Relaxed structures: CuGaO2

The amount of Au in CuGaO2 was varied, by putting it in place of one Ga atom in cells of 52, 28 and 16 atoms. In each cell the atoms and the lattice relaxed.

CuGaO2 (R-3m), relaxed in HSEsol (VASP):
{"group": "R-3m", "cell": {"a": 2.954, "c": 17.023}, "sites": [["Cu", "3a", 0, 0, 0], ["Ga", "3b", 0, 0, 0.5], ["O", "6c", 0, 0, 0.108]]}

CuGaO2 (R-3m), relaxed in rev-vdW-DF2 (CP2K):
{"group": "R-3m", "cell": {"a": 3.011, "c": 17.387}, "sites": [["Cu", "3a", 0, 0, 0], ["Ga", "3b", 0, 0, 0.5], ["O", "6c", 0, 0, 0.1079]]}

Au substituting for Ga in CuGaO2 (R-3m), 7.69% Au, spin-polarized, relaxed in HSE06 (our DFT code):
{"group": "R-3", "cell": {"a": 10.84, "c": 17.148}, "sites": [["Au", "3a", 0, 0, 0], ["Cu", "3b", 0, 0, 0.5], ["Cu", "18f", 0.0262, 0.5893, 0.1664], ["Cu", "18f", 0.0524, 0.1847, 0.8322], ["Ga", "18f", 0.0211, 0.589, 0.667], ["Ga", "18f", 0.0503, 0.179, 0.334], ["O", "6c", 0, 0, 0.3921], ["O", "18f", 0.0255, 0.5876, 0.0583], ["O", "18f", 0.0264, 0.59, 0.2744], ["O", "18f", 0.0493, 0.1769, 0.7242], ["O", "18f", 0.0567, 0.1971, 0.9396]]}

Au substituting for Ga in CuGaO2 (R-3m), 7.69% Au, spin-polarized, relaxed in PBEsol (our DFT code):
{"group": "R-3", "cell": {"a": 10.813, "c": 17.112}, "sites": [["Au", "3a", 0, 0, 0], ["Cu", "3b", 0, 0, 0.5], ["Cu", "18f", 0.0267, 0.5895, 0.1664], ["Cu", "18f", 0.0535, 0.1891, 0.8321], ["Ga", "18f", 0.0216, 0.5892, 0.6671], ["Ga", "18f", 0.0501, 0.179, 0.3339], ["O", "6c", 0, 0, 0.3927], ["O", "18f", 0.0257, 0.5872, 0.0589], ["O", "18f", 0.0262, 0.5898, 0.2738], ["O", "18f", 0.049, 0.1767, 0.7249], ["O", "18f", 0.0575, 0.1999, 0.9382]]}

Au substituting for Ga in CuGaO2 (R-3m), 7.69% Au, spin-polarized, relaxed in r2SCAN (our DFT code):
{"group": "R-3", "cell": {"a": 10.799, "c": 17.154}, "sites": [["Au", "3a", 0, 0, 0], ["Cu", "3b", 0, 0, 0.5], ["Cu", "18f", 0.0265, 0.5893, 0.1664], ["Cu", "18f", 0.0532, 0.1879, 0.8321], ["Ga", "18f", 0.0213, 0.5892, 0.6671], ["Ga", "18f", 0.0501, 0.179, 0.3339], ["O", "6c", 0, 0, 0.3924], ["O", "18f", 0.0257, 0.5872, 0.0586], ["O", "18f", 0.0263, 0.5899, 0.2741], ["O", "18f", 0.049, 0.1767, 0.7245], ["O", "18f", 0.0575, 0.1999, 0.9386]]}

Au substituting for Ga in CuGaO2 (R-3m), 7.69% Au, spin-polarized, relaxed in r2SCAN+D3(BJ)-ATM (our DFT code):
{"group": "R-3", "cell": {"a": 10.767, "c": 17.137}, "sites": [["Au", "3a", 0, 0, 0], ["Cu", "3b", 0, 0, 0.5], ["Cu", "18f", 0.0264, 0.5892, 0.1664], ["Cu", "18f", 0.053, 0.1875, 0.832], ["Ga", "18f", 0.0213, 0.5892, 0.6671], ["Ga", "18f", 0.0501, 0.179, 0.3339], ["O", "6c", 0, 0, 0.3925], ["O", "18f", 0.0257, 0.5872, 0.0587], ["O", "18f", 0.0261, 0.5898, 0.2741], ["O", "18f", 0.049, 0.1766, 0.7246], ["O", "18f", 0.0575, 0.1999, 0.9385]]}

Au substituting for Ga in CuGaO2 (R-3m), 14.3% Au, spin-polarized, relaxed in HSE06 (our DFT code):
{"group": "R-3", "cell": {"a": 8.015, "c": 17.158}, "sites": [["Au", "3a", 0, 0, 0], ["Cu", "3b", 0, 0, 0.5], ["Cu", "18f", 0.0493, 0.246, 0.1673], ["Ga", "18f", 0.0432, 0.2332, 0.667], ["O", "6c", 0, 0, 0.3912], ["O", "18f", 0.0453, 0.2368, 0.2749], ["O", "18f", 0.0529, 0.2606, 0.0601]]}

Au substituting for Ga in CuGaO2 (R-3m), 14.3% Au, spin-polarized, relaxed in PBEsol (our DFT code):
{"group": "R-3", "cell": {"a": 8.0, "c": 17.116}, "sites": [["Au", "3a", 0, 0, 0], ["Cu", "3b", 0, 0, 0.5], ["Cu", "18f", 0.0515, 0.2528, 0.1674], ["Ga", "18f", 0.0434, 0.2337, 0.6672], ["O", "6c", 0, 0, 0.3915], ["O", "18f", 0.0446, 0.2371, 0.2742], ["O", "18f", 0.0538, 0.2642, 0.0614]]}

Au substituting for Ga in CuGaO2 (R-3m), 14.3% Au, spin-polarized, relaxed in r2SCAN (our DFT code):
{"group": "R-3", "cell": {"a": 7.991, "c": 17.158}, "sites": [["Au", "3a", 0, 0, 0], ["Cu", "3b", 0, 0, 0.5], ["Cu", "18f", 0.0506, 0.2511, 0.1674], ["Ga", "18f", 0.0432, 0.2334, 0.6671], ["O", "6c", 0, 0, 0.3912], ["O", "18f", 0.0446, 0.2369, 0.2745], ["O", "18f", 0.0537, 0.2644, 0.061]]}

Au substituting for Ga in CuGaO2 (R-3m), 14.3% Au, spin-polarized, relaxed in r2SCAN+D3(BJ)-ATM (our DFT code):
{"group": "R-3", "cell": {"a": 7.966, "c": 17.14}, "sites": [["Au", "3a", 0, 0, 0], ["Cu", "3b", 0, 0, 0.5], ["Cu", "18f", 0.0503, 0.2503, 0.1674], ["Ga", "18f", 0.0432, 0.2334, 0.6671], ["O", "6c", 0, 0, 0.3914], ["O", "18f", 0.0445, 0.2368, 0.2745], ["O", "18f", 0.0536, 0.2642, 0.0611]]}

Au substituting for Ga in CuGaO2 (R-3m), 25% Au, relaxed in HSE06 (our DFT code):
16
Lattice="3.3339 5.3566 -0.0154 2.972 -5.1476 0 -0.1066 -3.4933 -5.6838" pbc="T T T"
Cu 3.043 -3.392 -5.686
Cu 1.557 -0.818 -5.686
Cu 4.71 -0.713 -5.694
Cu 3.224 1.86 -5.694
O 3.452 -3.156 -3.93
O 1.497 -0.853 -3.853
O 4.709 -0.709 -3.822
O 3.228 1.857 -3.822
Au 4.764 1.033 -2.852
Ga 3.278 3.607 -2.852
Ga 3.097 -1.645 -2.844
Ga 1.611 0.929 -2.844
O 2.966 -5.147 -1.866
O 1.484 -2.581 -1.866
O 4.697 -2.437 -1.835
O 2.742 -0.134 -1.758

Au substituting for Ga in CuGaO2 (R-3m), 25% Au, relaxed in PBEsol (our DFT code):
16
Lattice="3.2854 5.3337 -0.0082 2.9764 -5.1552 0 -0.0955 -3.4919 -5.6718" pbc="T T T"
Cu 3.032 -3.406 -5.67
Cu 1.544 -0.828 -5.67
Cu 4.675 -0.739 -5.675
Cu 3.187 1.839 -5.675
O 3.428 -3.177 -3.93
O 1.492 -0.858 -3.85
O 4.671 -0.754 -3.831
O 3.172 1.843 -3.831
Ga 3.08 -1.66 -2.835
Ga 1.592 0.918 -2.835
Au 4.723 1.007 -2.839
Ga 3.235 3.585 -2.839
O 2.989 -5.162 -1.838
O 1.489 -2.565 -1.838
O 4.668 -2.461 -1.819
O 2.732 -0.142 -1.739

Au substituting for Ga in CuGaO2 (R-3m), 25% Au, relaxed in r2SCAN (our DFT code):
16
Lattice="3.3007 5.3362 -0.009 2.9709 -5.1457 0 -0.1017 -3.4892 -5.6848" pbc="T T T"
Cu 3.031 -3.397 -5.684
Cu 1.546 -0.824 -5.684
Cu 4.682 -0.729 -5.688
Cu 3.196 1.844 -5.688
O 3.431 -3.166 -3.934
O 1.492 -0.855 -3.856
O 4.679 -0.748 -3.834
O 3.178 1.851 -3.834
Ga 3.082 -1.652 -2.841
Ga 1.597 0.921 -2.841
Au 4.732 1.016 -2.846
Ga 3.247 3.589 -2.846
O 2.986 -5.156 -1.849
O 1.485 -2.557 -1.849
O 4.672 -2.449 -1.827
O 2.733 -0.138 -1.749

Au substituting for Ga in CuGaO2 (R-3m), 25% Au, relaxed in PBEsol+D3(BJ) (GPAW):
16
Lattice="3.217 5.3119 0.0493 2.9917 -5.1818 0 -0.1188 -3.5231 -5.7385" pbc="T T T"
Cu 2.983 -3.461 -5.708
Cu 1.487 -0.87 -5.708
Cu 4.591 -0.805 -5.684
Cu 3.095 1.786 -5.684
O 3.388 -3.227 -3.971
O 1.474 -0.878 -3.873
O 4.611 -0.818 -3.835
O 3.094 1.81 -3.835
Ga 3.042 -1.699 -2.839
Ga 1.546 0.892 -2.839
Au 4.651 0.957 -2.814
Ga 3.155 3.548 -2.814
O 2.99 -5.208 -1.844
O 1.473 -2.581 -1.844
O 4.611 -2.521 -1.805
O 2.696 -0.172 -1.707

Au substituting for Ga in CuGaO2 (R-3m), 25% Au, relaxed in r2SCAN+D3(BJ)-ATM (our DFT code):
16
Lattice="3.2835 5.3183 -0.0009 2.964 -5.1338 0 -0.1054 -3.4834 -5.6817" pbc="T T T"
Cu 3.015 -3.394 -5.677
Cu 1.533 -0.827 -5.677
Cu 4.657 -0.735 -5.677
Cu 3.175 1.832 -5.677
O 3.418 -3.162 -3.931
O 1.484 -0.856 -3.851
O 4.658 -0.753 -3.826
O 3.16 1.841 -3.826
Ga 3.068 -1.652 -2.836
Ga 1.586 0.915 -2.836
Au 4.71 1.007 -2.836
Ga 3.228 3.574 -2.836
O 2.976 -5.146 -1.845
O 1.479 -2.552 -1.845
O 4.653 -2.449 -1.821
O 2.718 -0.143 -1.741

Au substituting for Ga in CuGaO2 (R-3m), 25% Au, relaxed in HSEsol (VASP):
16
Lattice="3.2856 5.3044 0.0036 2.951 -5.1112 0 -0.1144 -3.4735 -5.6496" pbc="T T T"
Cu 3.001 -3.38 -5.642
Cu 1.525 -0.824 -5.642
Cu 4.644 -0.728 -5.641
Cu 3.168 1.828 -5.641
O 3.415 -3.141 -3.903
O 1.472 -0.855 -3.823
O 4.648 -0.72 -3.787
O 3.177 1.828 -3.787
Ga 3.058 -1.643 -2.818
Ga 1.583 0.913 -2.818
Au 4.701 1.009 -2.816
Ga 3.225 3.565 -2.816
O 2.939 -5.114 -1.848
O 1.468 -2.566 -1.848
O 4.645 -2.431 -1.812
O 2.702 -0.145 -1.732

Au substituting for Ga in CuGaO2 (R-3m), 25% Au, relaxed in rev-vdW-DF2 (CP2K):
16
Lattice="3.3259 5.4031 -0.0145 3.0163 -5.2243 0 -0.0901 -3.5349 -5.7667" pbc="T T T"
Cu 3.078 -3.448 -5.768
Cu 1.57 -0.836 -5.768
Cu 4.741 -0.747 -5.776
Cu 3.233 1.865 -5.776
O 3.471 -3.222 -3.991
O 1.516 -0.867 -3.914
O 4.734 -0.768 -3.895
O 3.212 1.87 -3.895
Ga 3.123 -1.681 -2.885
Ga 1.615 0.931 -2.885
Au 4.786 1.021 -2.892
Ga 3.278 3.633 -2.892
O 3.035 -5.232 -1.875
O 1.512 -2.594 -1.875
O 4.73 -2.495 -1.857
O 2.775 -0.14 -1.779
